Relaxed structures: AlInGa2P3As

The Al and In atoms of AlInGa2P3As were arranged in different patterns on the sites that they share. All patterns used one cell of 16 atoms with 4 of these sites, and the atoms and the lattice relaxed.

AlInGa2P3As (Ima2), relaxed in PBEsol (VASP):
{"group": "Ima2", "cell": {"a": 7.925, "b": 7.914, "c": 11.248}, "sites": [["Al", "4b", 0.25, 0.7442, 0.7458], ["As", "4b", 0.25, 0.5108, 0.3782], ["Ga", "4a", 0, 0, 0.003], ["Ga", "4a", 0, 0, 0.4984], ["In", "4b", 0.25, 0.2455, 0.2467], ["P", "4b", 0.25, 0.5101, 0.8793], ["P", "8c", 0.0099, 0.7498, 0.1185]]}

AlInGa2P3As (Imm2), relaxed in PBEsol (VASP):
{"group": "Imm2", "cell": {"a": 7.917, "b": 7.93, "c": 11.254}, "sites": [["Al", "4c", 0.2445, 0.5, 0.2643], ["As", "2a", 0, 0, 0.6377], ["As", "2b", 0, 0.5, 0.6273], ["Ga", "4d", 0, 0.2491, 0.5079], ["Ga", "4d", 0, 0.2495, 0.0124], ["In", "4c", 0.2452, 0, 0.2656], ["P", "2a", 0, 0, 0.1265], ["P", "2b", 0, 0.5, 0.1365], ["P", "8e", 0.2498, 0.2396, 0.8925]]}
